Trigonal Ba2PdS from first principles

This crystal was built from Ba2PdSe (R-3m) by replacing Se by S.

Method
The geometry is from HSE06 (VASP, 520 eV cutoff) under symmetry constraints. Single-point runs followed with RPA@r2SCAN (VASP). Values from r2SCAN (VASP) follow a separate relaxation.

Computing times, on virtual CPUs of a shared Intel Xeon server
Method | k-points | One run
HSE06 (VASP) | 3×3×3 | 11 min on 1 CPU
r2SCAN (VASP) | 7×7×7 | 4.2 min on 1 CPU
rMS-RPBEl (VASP) | 7×7×7 | 4 min on 1 CPU
M05 (VASP) | 4×4×4 | 5.5 min on 8 CPUs
RPA@r2SCAN (VASP) | n/a | 57 min on 16 CPUs
One run is the wall time to compute the 4-atom cell from scratch, at fixed geometry with those k-points, plus any analysis of its bands, orbitals and charges, which differs between methods. Semilocal runs correct the energies, forces and stresses of HSE06 (VASP) for a coarse k-mesh, and a single run's time leaves them out. The RPA's time for a cell covers about twenty starts of its program, on the primitive cell and several k-meshes, which count as one run.

The formation energy's elemental references include the S8 molecule. The RPA's numerical error is about 5 meV per atom in a crystal with a clear gap and 15 in one without, or at times three times that, so it doesn't resolve smaller differences. The HSE06 k-mesh is coarse, which can put its gap about 0.1 eV off.

Structure
data_Ba2PdS
_symmetry_space_group_name_H-M 'R-3m'
_symmetry_Int_Tables_number 166
_cell_length_a 4.544
_cell_length_b 4.544
_cell_length_c 22.768
_cell_angle_alpha 90
_cell_angle_beta 90
_cell_angle_gamma 120
loop_
_atom_site_label
_atom_site_fract_x
_atom_site_fract_y
_atom_site_fract_z
S1 0 0 0.5
Pd1 0 0 0
Ba1 0 0 0.2475

Stability
At 0 K, PBEsol in the program VASP finds no imaginary vibration at the zone centre.

Properties
Property | Method and value
Band gap (eV) | HSE06 gives 1.13, r2SCAN gives 1.08
Formation energy (eV/atom) | HSE06 gives −1.397, r2SCAN gives −1.412, RPA@r2SCAN gives −1.463
Volume per atom (Å³) | HSE06 gives 33.92, r2SCAN gives 33.79
Bulk modulus (GPa) | HSE06 gives 35, r2SCAN gives 37
Harmonic-mean electron mass (m_e) | r2SCAN gives 0.343
Shear modulus (GPa) | HSE06 gives 19, r2SCAN gives 20

In HSE06 the gap is direct. M05 typically makes a semiconductor's gap 0.8 eV too wide. The hybrid M05 in the program VASP disagrees on the band gap, giving 1.67 eV. PBEsol in the program GPAW disagrees on the band gap, giving 0.72 eV.